Relaxed structures: RhInO4

In RhInO4, a fraction x of the Rh atoms was replaced by Co. Every composition used one cell of 12 atoms with 2 of these sites, and the atoms and the lattice relaxed.

RhInO4 (P21/c), relaxed in PBEsol:
{"group": "P2_1/c", "cell": {"a": 5.646, "b": 4.722, "c": 5.469, "beta": 108.47}, "sites": [["In", "2a", 0, 0, 0], ["O", "4e", 0.1658, 0.1528, 0.3785], ["O", "4e", 0.3754, 0.704, 0.6699], ["Rh", "2d", 0.5, 0, 0.5]]}

CoRhIn2O8 (P-1), spin-polarized, relaxed in PBEsol (doubtful):
{"group": "P-1", "cell": {"a": 4.71, "b": 5.34, "c": 5.518, "alpha": 71.95, "beta": 89.79, "gamma": 89.71}, "sites": [["Co", "1g", 0, 0.5, 0.5], ["In", "1a", 0, 0, 0], ["In", "1e", 0.5, 0.5, 0], ["O", "2i", 0.1386, 0.6051, 0.1795], ["O", "2i", 0.1943, 0.1739, 0.6123], ["O", "2i", 0.296, 0.6662, 0.6207], ["O", "2i", 0.3627, 0.1118, 0.1543], ["Rh", "1f", 0.5, 0, 0.5]]}

CoRhIn2O8 (P-1), spin-polarized, relaxed in HSE06:
{"group": "P-1", "cell": {"a": 4.682, "b": 5.407, "c": 5.564, "alpha": 108.98, "beta": 90.2, "gamma": 90.49}, "sites": [["Co", "1g", 0, 0.5, 0.5], ["In", "1a", 0, 0, 0], ["In", "1e", 0.5, 0.5, 0], ["O", "2i", 0.1461, 0.6112, 0.8172], ["O", "2i", 0.2047, 0.1762, 0.3811], ["O", "2i", 0.2853, 0.6636, 0.3781], ["O", "2i", 0.3545, 0.1195, 0.8381], ["Rh", "1f", 0.5, 0, 0.5]]}

CoRhIn2O8 (P-1), spin-polarized, relaxed in HISS:
{"group": "P-1", "cell": {"a": 4.639, "b": 5.385, "c": 5.525, "alpha": 109.02, "beta": 90.14, "gamma": 90.61}, "sites": [["Co", "1g", 0, 0.5, 0.5], ["In", "1a", 0, 0, 0], ["In", "1e", 0.5, 0.5, 0], ["O", "2i", 0.1455, 0.6105, 0.8177], ["O", "2i", 0.206, 0.1763, 0.3817], ["O", "2i", 0.285, 0.6638, 0.3795], ["O", "2i", 0.3537, 0.1203, 0.8382], ["Rh", "1f", 0.5, 0, 0.5]]}

CoInO4 (P21/c), spin-polarized, relaxed in HISS:
{"group": "P2_1/c", "cell": {"a": 5.507, "b": 4.55, "c": 5.052, "beta": 108.14}, "sites": [["Co", "2d", 0.5, 0, 0.5], ["In", "2a", 0, 0, 0], ["O", "4e", 0.1734, 0.1042, 0.4099], ["O", "4e", 0.4152, 0.6437, 0.6254]]}
